Relaxed structures: Li2LuIn

Films of Li2LuIn with (110) faces were cut to different thicknesses. Each has the bulk's composition, and bare surfaces. The in-plane lattice was held at the bulk's, and all atoms relaxed.

Li2LuIn (Fm-3m), relaxed in PBE (GPAW):
{"group": "Fm-3m", "cell": {"a": 6.771}, "sites": [["In", "4b", 0, 0, 0.5], ["Li", "8c", 0.25, 0.25, 0.25], ["Lu", "4a", 0, 0, 0]]}

The (110) surface of Li2LuIn (Fm-3m), 4.8 Å film, relaxed in PBE (GPAW):
8
Lattice="4.7875 0 0 0 6.7706 0 0 0 15.3948" pbc="T T F"
Li 0 1.544 5.617
Li 0 5.227 5.617
In 2.394 0 6.427
Lu 2.394 3.385 7.165
Lu 0 0 8.23
In 0 3.385 8.968
Li 2.394 1.842 9.778
Li 2.394 4.929 9.778

The (110) surface of Li2LuIn (Fm-3m), 7.2 Å film, relaxed in PBE (GPAW):
12
Lattice="4.7875 0 0 0 6.7706 0 0 0 17.7896" pbc="T T F"
Li 0 1.432 6.066
Li 0 5.339 6.066
Lu 2.394 3.385 6.529
In 2.394 0 6.682
Lu 0 0 8.895
Li 2.394 1.742 8.895
In 0 3.385 8.895
Li 2.394 5.028 8.895
In 2.394 0 11.107
Lu 2.394 3.385 11.26
Li 0 1.432 11.724
Li 0 5.339 11.724

The (110) surface of Li2LuIn (Fm-3m), 9.6 Å film, relaxed in PBE (GPAW):
16
Lattice="4.7875 0 0 0 6.7706 0 0 0 20.1844" pbc="T T F"
Li 0 1.478 5.576
Li 0 5.292 5.576
In 2.394 0 6.427
Lu 2.394 3.385 6.774
Lu 0 0 8.307
In 0 3.385 8.736
Li 2.394 1.713 9.212
Li 2.394 5.057 9.212
Li 0 1.672 10.972
Li 0 5.099 10.972
In 2.394 0 11.448
Lu 2.394 3.385 11.877
Lu 0 0 13.411
In 0 3.385 13.757
Li 2.394 1.907 14.608
Li 2.394 4.864 14.608
